AgAu5Sn2 (I4/mmm)

This crystal was derived from Ag3In (Pm-3m) by replacing 83.3% of the Ag by Au in an ordered pattern, then replacing In by Sn.

How was it computed?
r2SCAN: meta-GGA DFT (our DFT code), gave the structure
PBEsol: plane-wave DFT (our DFT code), relaxed for itself
PET-MAD-S 1.6: machine-learned potential, relaxed for itself
SOGGA: plane-wave DFT (VASP), relaxed for itself

Computing times, on virtual CPUs of a shared Intel Xeon server
Method | k-points | One run
r2SCAN (our DFT code) | 9×9×9 | 2.9 min on 2 CPUs
PBEsol (our DFT code) | 9×9×9 | 2.9 min on 1 CPU
SOGGA (VASP) | 9×9×9 | not given
r2SCAN+SOC (our DFT code) | 9×9×9 | 2.1 min on 6 CPUs
HISS (our DFT code) | 7×7×7 | 4.6 min on 8 CPUs
HSE06 (our DFT code) | 7×7×7 | 5.1 min on 8 CPUs
PET-MAD-S 1.6 | n/a | under 1 s on 1 CPU
One run is the wall time to compute the 8-atom cell from scratch, at fixed geometry with those k-points, plus any analysis of its bands, orbitals and charges, which differs between methods.

A machine-learned potential finds that this structure, once disturbed, distorts and gains at least 39 meV per atom. SOGGA is a GGA for solids, which keeps the gradient expansion to second order. The density of states is a broadened average over interpolated bands, and can be 20% or more from the value at the Fermi level itself.

What does the calculation predict?
Formation energy (eV/atom): r2SCAN gives 0.015, PBEsol gives −0.048, PET-MAD-S 1.6 gives 0.022, SOGGA gives −0.073
Volume per atom (Å³): r2SCAN gives 19.00, PBEsol gives 18.45, PET-MAD-S 1.6 gives 19.15, SOGGA gives 18.12
Bulk modulus (GPa): PBEsol gives 123
Density of states at E_F (states/eV per atom): r2SCAN gives 0.33, PBEsol gives 0.35, SOGGA gives 0.35
Highest phonon at Γ (cm⁻¹): r2SCAN gives 134, PBEsol gives 143, PET-MAD-S 1.6 gives 134

It has no band gap in r2SCAN. It has none in HISS or HSE06 either.

What is known of its stability?
At 0 K, r2SCAN finds no imaginary vibration at the zone centre, though PET-MAD-S 1.6 finds almost no stiffness against one strain.

Where are the atoms?
The crystal is tetragonal (I4/mmm). Its primitive cell in extended XYZ format, in Å:
8
Lattice="4.3089 0 4.0943 0 4.3089 4.0943 -4.3089 0 4.0943" pbc="T T T"
Au 0 2.154 2.047
Au 0 2.154 6.141
Au 2.154 0 2.047
Au -2.154 0 2.047
Au -2.154 2.154 4.094
Ag 2.154 2.154 4.094
Sn 0 0 0
Sn 0 0 4.094